Relaxed structures: Co3Ga2Al

In Co3Ga2Al, every Co atom was replaced by Fe, Rh or Ir. Each began in the structure of Co3Ga2Al, and the atoms and the lattice relaxed within its symmetry.

Co3Ga2Al (P4/mmm), relaxed in AM05 (VASP):
{"group": "P4/mmm", "cell": {"a": 2.835, "c": 8.471}, "sites": [["Al", "1d", 0.5, 0.5, 0.5], ["Co", "1a", 0, 0, 0], ["Co", "2g", 0, 0, 0.333], ["Ga", "2h", 0.5, 0.5, 0.1678]]}

Co3Ga2Al (P4/mmm), relaxed in BEEF-vdW (VASP):
{"group": "P4/mmm", "cell": {"a": 2.878, "c": 8.619}, "sites": [["Al", "1d", 0.5, 0.5, 0.5], ["Co", "1a", 0, 0, 0], ["Co", "2g", 0, 0, 0.3346], ["Ga", "2h", 0.5, 0.5, 0.1684]]}

Co3Ga2Al (P4/mmm), relaxed in HSE06 (our DFT code):
{"group": "P4/mmm", "cell": {"a": 2.83, "c": 8.48}, "sites": [["Al", "1d", 0.5, 0.5, 0.5], ["Co", "1a", 0, 0, 0], ["Co", "2g", 0, 0, 0.3352], ["Ga", "2h", 0.5, 0.5, 0.168]]}

Co3Ga2Al (P4/mmm), relaxed in optB88-vdW (SIESTA):
{"group": "P4/mmm", "cell": {"a": 2.884, "c": 8.635}, "sites": [["Al", "1d", 0.5, 0.5, 0.5], ["Co", "1a", 0, 0, 0], ["Co", "2g", 0, 0, 0.3343], ["Ga", "2h", 0.5, 0.5, 0.1682]]}

Fe3Ga2Al (P4/mmm), spin-polarized, relaxed in AM05 (VASP):
{"group": "P4/mmm", "cell": {"a": 2.853, "c": 8.521}, "sites": [["Al", "1d", 0.5, 0.5, 0.5], ["Fe", "1a", 0, 0, 0], ["Fe", "2g", 0, 0, 0.3315], ["Ga", "2h", 0.5, 0.5, 0.1686]]}

Fe3Ga2Al (P4/mmm), spin-polarized, relaxed in BEEF-vdW (VASP):
{"group": "P4/mmm", "cell": {"a": 2.9, "c": 8.65}, "sites": [["Al", "1d", 0.5, 0.5, 0.5], ["Fe", "1a", 0, 0, 0], ["Fe", "2g", 0, 0, 0.3332], ["Ga", "2h", 0.5, 0.5, 0.1713]]}

Rh3Ga2Al (P4/mmm), relaxed in AM05 (VASP):
{"group": "P4/mmm", "cell": {"a": 2.983, "c": 8.95}, "sites": [["Al", "1d", 0.5, 0.5, 0.5], ["Ga", "2h", 0.5, 0.5, 0.1677], ["Rh", "1a", 0, 0, 0], ["Rh", "2g", 0, 0, 0.3344]]}

Rh3Ga2Al (P4/mmm), relaxed in BEEF-vdW (VASP):
{"group": "P4/mmm", "cell": {"a": 3.031, "c": 9.114}, "sites": [["Al", "1d", 0.5, 0.5, 0.5], ["Ga", "2h", 0.5, 0.5, 0.168], ["Rh", "1a", 0, 0, 0], ["Rh", "2g", 0, 0, 0.336]]}

Rh3Ga2Al (P4/mmm), relaxed in r2SCAN (our DFT code):
{"group": "P4/mmm", "cell": {"a": 2.994, "c": 8.98}, "sites": [["Al", "1d", 0.5, 0.5, 0.5], ["Ga", "2h", 0.5, 0.5, 0.1678], ["Rh", "1a", 0, 0, 0], ["Rh", "2g", 0, 0, 0.3346]]}

Rh3Ga2Al (P4/mmm), relaxed in HSE06 (our DFT code):
{"group": "P4/mmm", "cell": {"a": 2.987, "c": 8.97}, "sites": [["Al", "1d", 0.5, 0.5, 0.5], ["Ga", "2h", 0.5, 0.5, 0.1678], ["Rh", "1a", 0, 0, 0], ["Rh", "2g", 0, 0, 0.3352]]}

Ir3Ga2Al (P4/mmm), relaxed in PBEsol (our DFT code):
{"group": "P4/mmm", "cell": {"a": 3.009, "c": 9.035}, "sites": [["Al", "1d", 0.5, 0.5, 0.5], ["Ga", "2h", 0.5, 0.5, 0.1676], ["Ir", "1a", 0, 0, 0], ["Ir", "2g", 0, 0, 0.3356]]}

Ir3Ga2Al (P4/mmm), relaxed in AM05 (VASP):
{"group": "P4/mmm", "cell": {"a": 3.005, "c": 9.021}, "sites": [["Al", "1d", 0.5, 0.5, 0.5], ["Ga", "2h", 0.5, 0.5, 0.1677], ["Ir", "1a", 0, 0, 0], ["Ir", "2g", 0, 0, 0.3354]]}

Ir3Ga2Al (P4/mmm), relaxed in optB88-vdW (SIESTA):
{"group": "P4/mmm", "cell": {"a": 3.003, "c": 9.577}, "sites": [["Al", "1d", 0.5, 0.5, 0.5], ["Ga", "2h", 0.5, 0.5, 0.1685], ["Ir", "1a", 0, 0, 0], ["Ir", "2g", 0, 0, 0.339]]}

Rh3Ga2Al (P4/mmm), held on the lattice of Co3Ga2Al, relaxed in PBEsol (our DFT code):
{"group": "P4/mmm", "cell": {"a": 2.837, "c": 8.484}, "sites": [["Al", "1d", 0.5, 0.5, 0.5], ["Ga", "2h", 0.5, 0.5, 0.1679], ["Rh", "1a", 0, 0, 0], ["Rh", "2g", 0, 0, 0.3349]]}

Rh3Ga2Al (P4/mmm), held on the lattice of Co3Ga2Al, relaxed in AM05 (VASP):
{"group": "P4/mmm", "cell": {"a": 2.835, "c": 8.472}, "sites": [["Al", "1d", 0.5, 0.5, 0.5], ["Ga", "2h", 0.5, 0.5, 0.1679], ["Rh", "1a", 0, 0, 0], ["Rh", "2g", 0, 0, 0.3349]]}

Rh3Ga2Al (P4/mmm), held on the lattice of Co3Ga2Al, relaxed in BEEF-vdW (VASP):
{"group": "P4/mmm", "cell": {"a": 2.878, "c": 8.619}, "sites": [["Al", "1d", 0.5, 0.5, 0.5], ["Ga", "2h", 0.5, 0.5, 0.1681], ["Rh", "1a", 0, 0, 0], ["Rh", "2g", 0, 0, 0.3356]]}

Rh3Ga2Al (P4/mmm), held on the lattice of Co3Ga2Al, relaxed in r2SCAN (our DFT code):
{"group": "P4/mmm", "cell": {"a": 2.84, "c": 8.495}, "sites": [["Al", "1d", 0.5, 0.5, 0.5], ["Ga", "2h", 0.5, 0.5, 0.1679], ["Rh", "1a", 0, 0, 0], ["Rh", "2g", 0, 0, 0.3351]]}

Rh3Ga2Al (P4/mmm), held on the lattice of Co3Ga2Al, relaxed in HSE06 (our DFT code):
{"group": "P4/mmm", "cell": {"a": 2.83, "c": 8.48}, "sites": [["Al", "1d", 0.5, 0.5, 0.5], ["Ga", "2h", 0.5, 0.5, 0.1679], ["Rh", "1a", 0, 0, 0], ["Rh", "2g", 0, 0, 0.3356]]}
